Crystal record: Ge5Si2C9 (Pm)

The starting structure is that of C (Fd-3m), with 5/16 of the C replaced by Ge and 1/8 of the C replaced by Si in one ordered arrangement.

Method
Structure relaxed by PBEsol in our DFT code. Relaxed separately: the machine-learned potential PET-OMat-S, the hybrid HSE06 (our DFT code) and the hybrid HSEsol (our DFT code).

Computing times, on virtual CPUs of a shared AMD EPYC server
Method | k-points | One run
PBEsol (our DFT code) | 5×11×3 | 72 s on 1 CPU
r2SCAN (VASP) | 5×11×3 | not given
HSE06 (our DFT code) | 5×10×3 | 3.8 min on 6 CPUs
HSEsol (our DFT code) | 5×10×3 | 3.2 min on 4 CPUs
PET-OMat-S | n/a | under 1 s on 1 CPU
One run is the wall time to compute the 16-atom cell from scratch, at fixed geometry with those k-points, plus any analysis of its bands, orbitals and charges, which differs between methods.

PBEsol: This metal's shear constants change too much with the k-mesh or smearing to give. The formation energy's elemental references include diamond-cubic C. HSE06 tends to make a metal's bands too wide and its moments too large, so a GGA is often nearer to measurement. HSEsol tends to make a metal's bands too wide and its moments too large, so a GGA is often nearer to measurement. HSEsol is HSE06's screened hybrid on PBEsol in place of PBE. The density of states is a broadened average over interpolated bands, and can be 20% or more from the value at the Fermi level itself.

Properties
Method | Formation energy (eV/atom) | Bulk modulus (GPa) | Density of states within 0.4 eV of E_F (states/eV per atom)
PBEsol | 0.722 | 123 | 0.17
PET-OMat-S | 0.727 | n/a | n/a
HSE06 | 0.803 | n/a | 0.07
HSEsol | n/a | n/a | 0.07

Stability
At 0 K, PBEsol finds no imaginary vibration at the zone centre, though PET-OMat-S finds it unstable, with imaginary vibration at the zone centre (down to 185i cm⁻¹). In PBEsol it is unstable against its elements.

Structure
The crystal is monoclinic (Pm). Its primitive cell in POSCAR format:
Ge5Si2C9
1.0
-5.9852 0 0.4435
0 -2.7738 0
3.2082 0 10.6294
C Si Ge
9 2 5
Direct
0.0508 0 0.956
0.0218 0.5 0.8981
0.923 0.5 0.7612
0.9817 0 0.4947
0.9512 0.5 0.22
0.6168 0.5 0.0336
0.5857 0 0.9777
0.6744 0.5 0.7238
0.7004 0.5 0.171
0.4709 0.5 0.5656
0.5315 0 0.2311
0.0934 0 0.6748
0.1089 0.5 0.408
0.1223 0 0.1405
0.5057 0 0.7995
0.6617 0 0.4443